Computed properties of V2AuC (R3m)

This crystal was modelled from V2RhC (R3m) by replacing Rh by Au.

Structure relaxed by r2SCAN in a DFT program. Relaxed separately: the hybrid HSE06.

Computing times, on virtual CPUs of a shared Intel Xeon server
Method | k-points | One run
r2SCAN | 15×15×15 | 3.1 min on 1 CPU
r2SCAN+SOC | 15×15×15 | 3.2 min on 2 CPUs
HISS | 12×12×12 | 61 s on 8 CPUs
HSE06 | 12×12×12 | 68 s on 8 CPUs
One run is the wall time to compute the 4-atom cell from scratch, at fixed geometry with those k-points, plus any analysis of its bands, orbitals and charges, which differs between methods.

The formation energy's elemental references include diamond-cubic C. The plasma energy is the unscreened one, from the bands' slopes on the Fermi surface, which was sampled on a fine grid of its own, and not on the k-mesh. It is not the plasmon's energy, which is shifted by transitions between bands. Among metals that have been measured, Drude fits to optical data mostly come within 10% of such values for simple and noble metals. They are up to about 40% lower for transition metals and their compounds, and lower still for strongly correlated ones. The mean over directions is a root mean square. Spin-orbit coupling can matter with Au: in tests on metals with 5d elements, it lowered the plasma energy by 5% typically and 17% at most. The resistivity is only the part that phonons cause in a perfect, ordered crystal, by the Boltzmann equation with harmonic phonons and no thermal expansion. In tests, half of 74 compounds measured 1.1 to 2 times r2SCAN's value, or 1.2 to 2.1 times PBEsol's, in part from their defects. A quarter measured more, carbides often several times as much, and a few about a third less than was computed. Spin-orbit coupling is left out, and can matter with Au: in tests with Ta, W, Re, Ir and Pt, leaving it out put the resistivity 4 to 36% low. The mean over directions is the inverse of the mean conductivity, and is near a polycrystal's value. HSE06 tends to make a metal's bands too wide and its moments too large, so a GGA is often nearer to measurement.

Property | Method and value
Formation energy (eV/atom) | r2SCAN gives −0.448, HSE06 gives −0.442
Volume per atom (Å³) | r2SCAN gives 12.37, HSE06 gives 12.23
Resistivity from phonons at 300 K (mean over directions), in μΩ cm | r2SCAN gives 27.3
Drude plasma energy (mean over directions), in eV | r2SCAN gives 3.90

It has no band gap in r2SCAN, and the states at the Fermi level are mainly V d. It has none in HISS or HSE06 either.

At 0 K, r2SCAN finds no imaginary vibration in a supercell of 500 atoms.

The crystal is trigonal, R3m (No. 160, hexagonal axes), with a = 2.926 Å, c = 20.016 Å. Its sites are C 3a (0, 0, 0.6086); V 3a (0, 0, 0.9954), 3a (0, 0, 0.2215); Au 3a (0, 0, 0.4406).